Relaxed structures: HfZr

One point defect at a time was put into HfZr: Zr vacancy; Hf-on-Zr antisite; Hf vacancy. The perfect cell has 36 atoms. Its lattice was held, and the atoms relaxed.

A neutral Hf-on-Zr antisite in HfZr (P-6m2), 36-atom cell, relaxed in PBE:
{"group": "P-6m2", "cell": {"a": 9.65, "c": 10.253}, "sites": [["Hf", "1a", 0, 0, 0], ["Hf", "6n", 0.1108, 0.2215, 0.2492], ["Hf", "6n", 0.111, 0.5555, 0.2499], ["Hf", "6n", 0.4447, 0.2224, 0.2501], ["Zr", "1b", 0, 0, 0.5], ["Zr", "1c", "1/3", "2/3", 0], ["Zr", "1d", "1/3", "2/3", 0.5], ["Zr", "1e", "2/3", "1/3", 0], ["Zr", "1f", "2/3", "1/3", 0.5], ["Zr", "6l", 0.3326, 0.0003, 0], ["Zr", "6m", 0.0002, 0.3332, 0.5]]}
